Relaxed structures: SnSe2O6

In SnSe2O6, every Se atom was replaced by S or Te. Each began in the structure of SnSe2O6, and the atoms and the lattice relaxed within its symmetry.

SnSe2O6 (Pa-3), relaxed in AM05 (VASP):
{"group": "Pa-3", "cell": {"a": 8.309}, "sites": [["O", "24d", 0.0355, 0.743, 0.4624], ["Se", "8c", 0.1695, 0.6695, 0.8305], ["Sn", "4a", 0, 0, 0]]}

SnS2O6 (Pa-3), relaxed in r2SCAN (VASP):
{"group": "Pa-3", "cell": {"a": 7.973}, "sites": [["O", "24d", 0.0352, 0.7489, 0.9591], ["S", "8c", 0.1591, 0.6591, 0.8409], ["Sn", "4a", 0, 0, 0]]}

SnS2O6 (Pa-3), relaxed in PBEsol (Quantum ESPRESSO):
{"group": "Pa-3", "cell": {"a": 7.996}, "sites": [["O", "24d", 0.0346, 0.7481, 0.9598], ["S", "8c", 0.1594, 0.6594, 0.8406], ["Sn", "4a", 0, 0, 0]]}

SnS2O6 (Pa-3), relaxed in AM05 (VASP):
{"group": "Pa-3", "cell": {"a": 8.05}, "sites": [["O", "24d", 0.0381, 0.7486, 0.454], ["S", "8c", 0.1631, 0.6631, 0.8369], ["Sn", "4a", 0, 0, 0]]}

SnTe2O6 (Pa-3), relaxed in r2SCAN (VASP):
{"group": "Pa-3", "cell": {"a": 8.506}, "sites": [["O", "24d", 0.034, 0.5347, 0.7365], ["Sn", "4a", 0, 0, 0], ["Te", "8c", 0.1778, 0.6778, 0.8222]]}

SnTe2O6 (Pa-3), relaxed in PBEsol (Quantum ESPRESSO):
{"group": "Pa-3", "cell": {"a": 8.483}, "sites": [["O", "24d", 0.0253, 0.5305, 0.7398], ["Sn", "4a", 0, 0, 0], ["Te", "8c", 0.1738, 0.6738, 0.8262]]}

SnTe2O6 (Pa-3), relaxed in AM05 (VASP):
{"group": "Pa-3", "cell": {"a": 8.563}, "sites": [["O", "24d", 0.0348, 0.536, 0.7357], ["Sn", "4a", 0, 0, 0], ["Te", "8c", 0.1791, 0.6791, 0.8209]]}

SnS2O6 (Pa-3), held on the lattice of SnSe2O6, relaxed in r2SCAN (VASP):
{"group": "Pa-3", "cell": {"a": 8.232}, "sites": [["O", "24d", 0.0495, 0.7379, 0.4354], ["S", "8c", 0.1745, 0.6745, 0.8255], ["Sn", "4a", 0, 0, 0]]}

SnS2O6 (Pa-3), held on the lattice of SnSe2O6, relaxed in PBEsol (Quantum ESPRESSO):
{"group": "Pa-3", "cell": {"a": 8.233}, "sites": [["O", "24d", 0.0467, 0.7403, 0.4381], ["S", "8c", 0.173, 0.673, 0.827], ["Sn", "4a", 0, 0, 0]]}

SnS2O6 (Pa-3), held on the lattice of SnSe2O6, relaxed in AM05 (VASP):
{"group": "Pa-3", "cell": {"a": 8.311}, "sites": [["O", "24d", 0.0515, 0.735, 0.429], ["S", "8c", 0.1786, 0.6786, 0.8214], ["Sn", "4a", 0, 0, 0]]}
